Relaxed structures: Ta2NbW2C5

In Ta2NbW2C5, every Nb atom was replaced by Ti or Hf. Each began in the structure of Ta2NbW2C5, and the atoms and the lattice relaxed within its symmetry.

Ta2NbW2C5 (C2/m), unstable to distortion according to a learned potential, relaxed in LDA (SIESTA):
{"group": "C2/m", "cell": {"a": 10.284, "b": 3.095, "c": 7.59, "beta": 119.38}, "sites": [["C", "2d", 0, 0.5, 0.5], ["C", "4i", 0.102, 0, 0.8983], ["C", "4i", 0.2021, 0.5, 0.3012], ["Nb", "2b", 0, 0.5, 0], ["Ta", "4i", 0.0994, 0, 0.4012], ["W", "4i", 0.2049, 0.5, 0.8065]]}

Ta2TiW2C5 (C2/m), relaxed in PBEsol (GPAW):
{"group": "C2/m", "cell": {"a": 10.282, "b": 3.09, "c": 7.567, "beta": 119.43}, "sites": [["C", "2d", 0, 0.5, 0.5], ["C", "4i", 0.0982, 0, 0.9031], ["C", "4i", 0.202, 0.5, 0.2975], ["Ta", "4i", 0.0963, 0, 0.3943], ["Ti", "2b", 0, 0.5, 0], ["W", "4i", 0.2054, 0.5, 0.8129]]}

Ta2TiW2C5 (C2/m), relaxed in LDA (SIESTA):
{"group": "C2/m", "cell": {"a": 10.228, "b": 3.074, "c": 7.526, "beta": 119.42}, "sites": [["C", "2d", 0, 0.5, 0.5], ["C", "4i", 0.0976, 0, 0.9027], ["C", "4i", 0.2018, 0.5, 0.2979], ["Ta", "4i", 0.0964, 0, 0.3947], ["Ti", "2b", 0, 0.5, 0], ["W", "4i", 0.2052, 0.5, 0.8126]]}

Ta2HfW2C5 (C2/m), relaxed in PBEsol (GPAW):
{"group": "C2/m", "cell": {"a": 10.434, "b": 3.122, "c": 7.684, "beta": 119.54}, "sites": [["C", "2d", 0, 0.5, 0.5], ["C", "4i", 0.1038, 0, 0.8987], ["C", "4i", 0.2041, 0.5, 0.3051], ["Hf", "2b", 0, 0.5, 0], ["Ta", "4i", 0.0979, 0, 0.4024], ["W", "4i", 0.203, 0.5, 0.8083]]}

Ta2HfW2C5 (C2/m), relaxed in LDA (SIESTA):
{"group": "C2/m", "cell": {"a": 10.37, "b": 3.104, "c": 7.637, "beta": 119.55}, "sites": [["C", "2d", 0, 0.5, 0.5], ["C", "4i", 0.1029, 0, 0.8985], ["C", "4i", 0.2038, 0.5, 0.3052], ["Hf", "2b", 0, 0.5, 0], ["Ta", "4i", 0.0979, 0, 0.4021], ["W", "4i", 0.2032, 0.5, 0.8086]]}
